Relaxed structures: CrIr5

Films of CrIr5 with (10-10) faces were cut to different thicknesses. Each has the bulk's composition, and bare surfaces. Indices refer to the conventional cell of the ordered crystal (P-62m). On the hexagonal axes of the simpler crystal in which Cr and Ir aren't told apart, (10-10) is of the type {11-20}. The in-plane lattice was held at the bulk's, and all atoms relaxed.

CrIr5 (P-62m), relaxed in PBEsol:
{"group": "P-62m", "cell": {"a": 4.685, "c": 4.295}, "sites": [["Cr", "1a", 0, 0, 0], ["Ir", "2c", "1/3", "2/3", 0], ["Ir", "3g", 0, 0.3287, 0.5]]}

The (10-10) surface of CrIr5 (P-62m), 4.1 Å film, spin-polarized, relaxed in PBEsol:
6
Lattice="4.6849 0 0 0 4.2951 0 0 0 15.7045" pbc="T T F"
Ir 4.482 0 6.603
Ir 3.291 2.148 6.589
Cr 2.214 0 7.852
Ir 0.978 2.148 7.852
Ir 4.482 0 9.102
Ir 3.291 2.148 9.115

The (10-10) surface of CrIr5 (P-62m), 8.1 Å film, spin-polarized, relaxed in PBEsol:
12
Lattice="4.6849 0 0 0 4.2951 0 0 0 19.7611" pbc="T T F"
Ir 4.568 0 6.623
Ir 3.195 2.148 6.622
Ir 0.906 2.148 7.813
Cr 2.258 0 7.876
Ir 4.678 0 9.203
Ir 3.133 2.148 9.2
Ir 2.335 0 10.558
Ir 0.791 2.148 10.562
Cr 4.601 0 11.885
Ir 3.249 2.148 11.948
Ir 2.226 0 13.138
Ir 0.853 2.148 13.139

The (10-10) surface of CrIr5 (P-62m), 12.2 Å film, relaxed in PBEsol:
18
Lattice="4.6849 0 0 0 4.2951 0 0 0 23.8178" pbc="T T F"
Ir 4.556 0 6.629
Ir 3.185 2.148 6.616
Ir 0.892 2.148 7.806
Cr 2.266 0 7.873
Ir 0.012 0 9.195
Ir 3.124 2.148 9.192
Ir 2.347 0 10.558
Ir 0.778 2.148 10.578
Cr 4.682 0 11.909
Ir 3.163 2.148 11.909
Ir 0.778 2.148 13.239
Ir 2.347 0 13.259
Ir 0.012 0 14.623
Ir 3.124 2.148 14.626
Cr 2.266 0 15.945
Ir 0.892 2.148 16.012
Ir 4.556 0 17.189
Ir 3.185 2.148 17.202

The (10-10) surface of CrIr5 (P-62m), 16.2 Å film, relaxed in PBEsol:
24
Lattice="4.6849 0 0 0 4.2951 0 0 0 27.8745" pbc="T T F"
Ir 4.553 0 6.631
Ir 3.186 2.148 6.617
Ir 0.892 2.148 7.805
Cr 2.256 0 7.872
Ir 0.008 0 9.203
Ir 3.122 2.148 9.195
Ir 2.339 0 10.553
Ir 0.78 2.148 10.573
Cr 4.684 0 11.903
Ir 3.16 2.148 11.9
Ir 0.779 2.148 13.236
Ir 2.352 0 13.253
Ir 0.009 0 14.622
Ir 3.121 2.148 14.638
Cr 2.342 0 15.972
Ir 0.817 2.148 15.974
Ir 4.682 0 17.321
Ir 3.122 2.148 17.301
Ir 2.35 0 18.672
Ir 0.779 2.148 18.679
Cr 4.598 0 20.003
Ir 3.234 2.148 20.07
Ir 2.211 0 21.243
Ir 0.843 2.148 21.258
